Monoclinic Ti4Ta2NbMoC8 from first principles

Ti4Ta2NbMoC8 was built from Ti2TaNbC4 (R3m; itself made from TaC by substitution) by replacing 50% of the Nb by Mo in an ordered pattern.

Method
Structure relaxed by r2SCAN in the program VASP. Relaxed separately: PBEsol (GPAW) and the machine-learned potential PET-OMAD-S.

Computing times, on virtual CPUs of a shared Intel Xeon server
Method | k-points | One run
r2SCAN (VASP) | 11×7×4 | not given
r2SCAN (GPAW) | 11×7×4 | 9.2 min on 8 CPUs
PBEsol (GPAW) | 11×7×4 | 3.9 min on 8 CPUs
LAK (VASP) | 11×7×4 | not given
PET-OMAD-S | n/a | under 1 s on 1 CPU
One run is the wall time to compute the 16-atom cell from scratch, at fixed geometry with those k-points, plus any analysis of its bands, orbitals and charges, which differs between methods.

The formation energy's elemental references include diamond-cubic C. The density of states is a broadened average over interpolated bands, and can be 20% or more from the value at the Fermi level itself.

Structure
The crystal is monoclinic, Pm (No. 6), with a = 5.383 Å, b = 3.108 Å, c = 10.288 Å, β = 100.0°. Its sites are C 1b (0.874, 1/2, 0.1254), 1a (0.374, 0, 0.1247), 1a (0.125, 0, 0.3798), 1b (0.629, 1/2, 0.3792), 1a (0.875, 0, 0.6243), 1b (0.375, 1/2, 0.6252), 1b (0.123, 1/2, 0.8714), 1a (0.624, 0, 0.8717); Ti 1b (0.000, 1/2, 0.5017), 1a (0.502, 0, 0.5023), 1a (0.249, 0, 0.7451), 1b (0.748, 1/2, 0.7455); Mo 1a (0.749, 0, 0.2528); Nb 1b (0.252, 1/2, 0.2541); Ta 1a (0.000, 0, 0.9980), 1b (0.500, 1/2, 0.9986).

Stability
At 0 K, PET-OMAD-S finds it unstable, with imaginary vibration in a supercell of 64 atoms (down to 181i cm⁻¹).

Properties
Method | Formation energy (eV/atom) | Volume per atom (Å³) | Bulk modulus (GPa) | Density of states within 0.4 eV of E_F (states/eV per atom)
r2SCAN | −0.811 | 10.59 | n/a | 0.31
PBEsol | −0.722 | 10.36 | n/a | 0.32
PET-OMAD-S | −0.744 | 10.33 | 264 | n/a

It has no band gap in r2SCAN.